Relaxed structures: InAlGa2As3Sb

In InAlGa2As3Sb, one In atom in 4 was replaced by Ge, Cd or Er. All runs used one cell of 32 atoms, in which the atoms and the lattice relaxed.

InAlGa2As3Sb (P1), relaxed in PBEsol:
32
Lattice="-6.9126 -6.2427 -0.0119 -5.6714 2.0847 -7.1189 8.1582 -2.0821 -7.0912" pbc="T T T"
Al -4.359 -6.24 -14.098
Ga -1.27 -4.159 -12.47
As 1.164 0.002 -12.106
In -5.001 -4.158 -10.759
In 1.913 -2.079 -10.746
As -2.429 -4.16 -10.236
As 4.484 -2.081 -10.223
As -2.43 0.003 -10.237
Ga -2.008 -6.241 -8.88
Ga -8.923 -4.158 -8.893
Ga -2.009 -2.078 -8.881
Sb 0.568 -6.244 -8.354
Sb -6.347 -4.161 -8.368
Sb 0.566 -2.081 -8.355
Al -5.603 -6.242 -6.992
Al 1.311 -4.162 -6.98
Al -5.604 -2.079 -6.993
As -3.158 -6.242 -6.634
As -10.073 -4.159 -6.648
As 3.756 -4.163 -6.621
As -3.159 -2.079 -6.635
Ga -2.514 -4.16 -5.365
Ga 4.4 -2.08 -5.352
Ga -2.515 0.003 -5.366
As -0.078 -4.162 -5
As -6.993 -2.079 -5.013
As -0.08 0.001 -5.001
In -6.244 -4.16 -3.654
In 0.67 -2.08 -3.641
As -3.673 -4.162 -3.131
Ga -3.253 -2.08 -1.776
Sb -0.677 -2.082 -1.25

Ge substituting for In in InAlGa2As3Sb (P1), 1 in 4, relaxed in PBEsol:
32
Lattice="-6.8988 -6.2558 -0.0189 -5.6546 2.075 -7.0829 8.1389 -2.091 -7.0648" pbc="T T T"
Ga -1.263 -4.222 -12.402
As 1.171 -0.012 -12.087
In -4.984 -4.185 -10.733
In 1.915 -2.087 -10.688
As -2.418 -4.172 -10.188
As 4.485 -2.094 -10.174
As -2.409 -0.019 -10.195
Ga -1.999 -6.262 -8.881
Ga -8.949 -4.191 -8.87
Ga -2.004 -2.095 -8.842
Sb 0.615 -6.26 -8.404
Sb -6.359 -4.154 -8.354
Sb 0.568 -2.06 -8.284
Al -5.576 -6.209 -6.962
Al 1.326 -4.173 -6.973
Al -5.583 2.047 -7.01
Al -5.569 -2.121 -6.936
As -3.131 -6.26 -6.627
As -10.053 -4.188 -6.618
As 3.759 -4.191 -6.569
As -3.129 -2.074 -6.595
Ga -2.54 -4.178 -5.371
Ga 4.387 -2.09 -5.343
Ga -2.492 0.013 -5.322
As -0.1 -4.176 -5.004
As -6.938 -2.174 -4.911
As -0.028 0.084 -4.901
Ge -6.232 -4.174 -3.641
In 0.678 -2.102 -3.62
As -3.767 -4.172 -3.145
Ga -3.299 -2.094 -1.767
Sb -0.714 -2.136 -1.24

Cd substituting for In in InAlGa2As3Sb (P1), 1 in 4, relaxed in PBEsol:
32
Lattice="-6.9342 -6.2019 -0.0353 -5.7093 2.0666 -7.1231 8.1644 -2.0738 -7.0601" pbc="T T T"
Al -4.4 -6.174 -14.088
Ga -1.299 -4.127 -12.468
As 1.122 -0.005 -12.084
In -5.035 -4.137 -10.75
In 1.897 -2.096 -10.741
As -2.466 -4.146 -10.233
As 4.465 -2.077 -10.199
As -2.474 0.003 -10.226
Ga -2.027 -6.212 -8.861
Ga -8.968 -4.116 -8.912
Ga -2.056 -2.073 -8.873
Sb 0.552 -6.21 -8.414
Sb -6.396 -4.15 -8.367
Sb 0.526 -2.079 -8.356
Al -5.641 -6.223 -6.966
Al 1.302 -4.165 -6.98
Al -5.65 -2.066 -6.973
As -10.121 -4.13 -6.67
As -3.193 -6.205 -6.625
As 3.745 -4.135 -6.619
As -3.203 -2.082 -6.631
Ga -2.535 -0.01 -5.372
Ga -2.535 -4.138 -5.335
Ga 4.393 -2.072 -5.332
As -0.093 -4.139 -5.004
As -7.053 -2.093 -5.015
As -0.122 0.022 -4.981
Cd -6.211 -4.138 -3.686
In 0.666 -2.05 -3.649
As -3.693 -4.135 -3.134
Ga -3.252 -2.079 -1.795
Sb -0.68 -2.051 -1.253
